Relaxed structures: Ti2Ru3Ga

Films of Ti2Ru3Ga were cut with (110) or (101) faces. Each has the bulk's composition, and bare surfaces. Indices refer to the conventional cell of the ordered crystal (P4/mmm). On the cubic axes of the simpler crystal in which Ti and Ga aren't told apart, (110) is of the type {110} and (101) is of the type {310}. The in-plane lattice was held at the bulk's, and all atoms relaxed.

Ti2Ru3Ga (P4/mmm), relaxed in PBEsol:
{"group": "P4/mmm", "cell": {"a": 3.042, "c": 8.988}, "sites": [["Ga", "1b", 0, 0, 0.5], ["Ru", "1c", 0.5, 0.5, 0], ["Ru", "2h", 0.5, 0.5, 0.3348], ["Ti", "2g", 0, 0, 0.1718]]}

The (110) surface of Ti2Ru3Ga (P4/mmm), 8.6 Å film, relaxed in r2SCAN:
24
Lattice="9.0385 0 0 0 4.3256 0 0 0 19.4576" pbc="T T F"
Ga 4.519 2.163 6.335
Ti 1.59 2.163 6.512
Ti 7.449 2.163 6.512
Ru 0 0 6.591
Ru 3.076 0 6.61
Ru 5.962 0 6.61
Ti 1.556 0 8.623
Ti 7.482 0 8.623
Ru 0 2.163 8.631
Ru 3.011 2.163 8.648
Ru 6.027 2.163 8.648
Ga 4.519 0 8.695
Ru 0 0 10.827
Ru 3.011 0 10.81
Ru 6.027 0 10.81
Ti 1.556 2.163 10.835
Ga 4.519 2.163 10.763
Ti 7.482 2.163 10.835
Ru 3.076 2.163 12.847
Ru 5.962 2.163 12.847
Ti 1.59 0 12.946
Ti 7.449 0 12.946
Ru 0 2.163 12.867
Ga 4.519 0 13.122

The (110) surface of Ti2Ru3Ga (P4/mmm), 8.6 Å film, relaxed in PBEsol:
24
Lattice="8.9878 0 0 0 4.3025 0 0 0 19.4576" pbc="T T F"
Ga 4.494 2.151 6.328
Ti 1.577 2.151 6.523
Ti 7.41 2.151 6.523
Ru 0 0 6.617
Ru 3.056 0 6.629
Ru 5.931 0 6.629
Ti 1.545 0 8.631
Ti 7.443 0 8.631
Ru 0 2.151 8.636
Ru 2.993 2.151 8.65
Ru 5.994 2.151 8.65
Ga 4.494 0 8.701
Ru 0 0 10.821
Ru 2.993 0 10.808
Ru 5.994 0 10.808
Ti 1.545 2.151 10.827
Ga 4.494 2.151 10.756
Ti 7.443 2.151 10.827
Ru 0 2.151 12.84
Ru 3.056 2.151 12.828
Ru 5.931 2.151 12.828
Ti 1.577 0 12.935
Ti 7.41 0 12.935
Ga 4.494 0 13.13

The (101) surface of Ti2Ru3Ga (P4/mmm), 11.5 Å film, relaxed in r2SCAN:
24
Lattice="9.542 0 0 0 3.0587 0 0 0 23.5762" pbc="T T F"
Ti 1.275 0 6.631
Ru 6.305 1.529 6.706
Ga 4.334 0 7.403
Ru 9.115 1.529 7.437
Ru 2.419 1.529 8.307
Ti 7.072 0 8.396
Ti 0.478 0 9.423
Ru 5.185 1.529 9.4
Ga 3.293 0 10.324
Ru 8.076 1.529 10.361
Ti 6.094 0 11.277
Ru 1.411 1.529 11.295
Ti 9.053 0 12.299
Ru 4.194 1.529 12.282
Ru 7.072 1.529 13.215
Ga 2.312 0 13.252
Ti 5.127 0 14.154
Ru 0.42 1.529 14.176
Ti 8.075 0 15.181
Ru 3.186 1.529 15.27
Ru 6.032 1.529 16.139
Ga 1.271 0 16.174
Ti 4.33 0 16.945
Ru 8.842 1.529 16.87

The (101) surface of Ti2Ru3Ga (P4/mmm), 11.5 Å film, relaxed in PBEsol:
24
Lattice="9.4888 0 0 0 3.0423 0 0 0 23.5762" pbc="T T F"
Ti 1.272 0 6.658
Ru 6.297 1.521 6.734
Ga 4.314 0 7.391
Ru 9.064 1.521 7.46
Ru 2.41 1.521 8.327
Ti 7.042 0 8.423
Ti 0.476 0 9.437
Ru 5.158 1.521 9.405
Ga 3.274 0 10.33
Ru 8.033 1.521 10.372
Ti 6.06 0 11.275
Ru 1.4 1.521 11.3
Ti 9.002 0 12.301
Ru 4.174 1.521 12.276
Ga 2.299 0 13.246
Ru 7.029 1.521 13.205
Ti 5.097 0 14.139
Ru 0.415 1.521 14.171
Ti 8.021 0 15.153
Ru 3.164 1.521 15.249
Ru 5.999 1.521 16.116
Ga 1.259 0 16.185
Ru 8.766 1.521 16.842
Ti 4.302 0 16.918
